Crystal record: InSi2TaO8 (I-4m2)

This crystal was derived from ScSi2TaO8 (I-4m2; itself made from HfSiO4 by substitution) by replacing Sc by In.

We optimised the atoms and lattice with plane-wave PBE in GPAW, keeping the symmetry. We then ran the hybrid HSE06 (VASP) on the result. For comparison we relaxed it with the machine-learned potential SevenNet-0 and PBEsol (VASP).

Computing times, on virtual CPUs of a shared server
Method | k-points | One run
PBE (GPAW) | 6×6×6 | 4.1 min on 2 CPUs
PBEsol (VASP) | 6×6×6 | not given
revTPSS (VASP) | 6×6×6 | not given
HSE06 (VASP) | 3×3×3 | not given
SevenNet-0 | n/a | under 1 s on 1 CPU
One run is the wall time to compute the 12-atom cell from scratch, at fixed geometry with those k-points, plus any analysis of its bands, orbitals and charges, which differs between methods.

In PBE, the valence edge lies off the points of symmetry and was only roughly located, which at times puts the hole mass 10% or more off.

Band gap (eV): PBE gives 3.56, HSE06 gives 5.20, PBEsol gives 3.65
Formation energy (eV/atom): PBE gives −2.422, SevenNet-0 gives −2.491, PBEsol gives −2.606
Volume per atom (Å³): PBE gives 10.96, SevenNet-0 gives 10.94, PBEsol gives 10.63
Bulk modulus (GPa): SevenNet-0 gives 215
Harmonic-mean electron mass (m_e): PBE gives 1.483, PBEsol gives 1.374
Harmonic-mean hole mass (m_e): PBE gives 2.50, PBEsol gives 2.48

In PBE the gap is indirect; the valence edge is mainly O p; the conduction edge is mainly Ta d.

At 0 K, SevenNet-0 finds no imaginary vibration at the zone centre.

data_InSi2TaO8
_symmetry_space_group_name_H-M 'I-4m2'
_symmetry_Int_Tables_number 119
_cell_length_a 6.602
_cell_length_b 6.602
_cell_length_c 6.032
_cell_angle_alpha 90
_cell_angle_beta 90
_cell_angle_gamma 90
loop_
_atom_site_label
_atom_site_fract_x
_atom_site_fract_y
_atom_site_fract_z
O1 0.1951 0 0.3278
O2 0 0.3219 0.0582
Si1 0 0.5 0.25
Si2 0 0 0.5
In1 0 0 0
Ta1 0.5 0 0.25

Ta has 8 O at 2.07 to 2.20 Å; In has 8 O at 2.15 to 2.36 Å; Si has 4 O at 1.65 Å.